Ba2MnO3F (P4/nmm)

The starting structure is that of Ba2InO3F (P4/nmm), with In replaced by Mn.

VASP relaxed the atoms and the lattice in PBE+U, with PBE PAW potentials (O, F, Mn_pv, Ba_sv_GW), a 520 eV cutoff, Gaussian smearing of 0.05 eV, U = 3.9 eV on Mn d and 6×6×2 k-points along the computed cell's own vectors. r2SCAN was run once at that geometry, with no U, from the same starting spins. The spins are collinear and spin–orbit coupling is left out, so no moment has an orbital part. An atom's moment is the part within a sphere round it, so the atoms' moments needn't add up to the cell's. In a test, such moments on V to Ni lay typically 0.2 to 0.4 μB from measured ordered moments. In a test, a search of spin orders like the one below ended with antiparallel spins for three in four known antiferromagnets, and with parallel ones for seven in eight ferromagnets.

Computing times, on virtual CPUs of a shared Intel Xeon server
Method | k-points | Work | Runs | Total CPU time
PBE+U (VASP) | 6×6×2 | 1 cell of 14 atoms, relaxed | 7 | 6.1 h
r2SCAN (VASP) | 6×6×2 | 1 cell of 14 atoms, fixed geometry | 1 | 54 min
A total includes any relaxation, mostly from another method's geometry, and further runs for band edges, spin states, other properties or references, whose cells and meshes can differ.

In a metal, r2SCAN tends to overstate moments. The PBE+U formation energy is against the pure elements, each relaxed by the same method but with no U on Mn. It includes the fitted corrections of Wang et al. (2021) that the Materials Project uses: −0.687 eV for each O, −0.462 eV for each F and −1.668 eV for each Mn. In a test on known compounds, such values lay typically 0.05 eV per atom from measured enthalpies, and over 0.18 in one case of ten. It doesn't show whether the crystal is stable against other compounds.

The crystal is tetragonal, P4/nmm (No. 129, origin choice 1), with a = 3.981 Å, c = 14.334 Å. These and the sites are of the conventional cell, and the computed one has 14 atoms.

Element | Site | Position | Spin moment in PBE+U (μB) | Spin moment in r2SCAN (μB)
O | 4f | 0, 0, 0.2509 | −0.06 | 0.00
O | 2c | 0, 1/2, 0.0875 | 0.02 | 0.08
F | 2c | 0, 1/2, 0.4295 | 0.01 | 0.01
Mn | 2c | 0, 1/2, 0.2299 | 3.93 | 3.73
Ba | 2c | 1/2, 0, 0.1014 | 0.00 | 0.00
Ba | 2c | 1/2, 0, 0.3770 | 0.00 | 0.00

Property | Method and value
Net spin moment of the 14-atom cell | PBE+U gives 8.00 μB, r2SCAN gives 8.00 μB
Formation energy | PBE+U gives −2.952 eV/atom
Volume | PBE+U gives 16.22 Å³ per atom

In PBE+U the state given has parallel spins, and no gap or one of under 0.1 eV. Its spins started with sizes of 5 μB on Mn. The crystal was first relaxed from a start with parallel spins, and two other patterns of signs were then tried at that geometry. The first state is the one given. The nearest other had antiparallel spins that cancel, and lay within 1 meV per atom of Mn of it, above or below. So small a difference leaves the true order open. The relaxation kept the symmetry of the atoms and their starting spins. Any distortions of under 0.02 Å were then averaged out.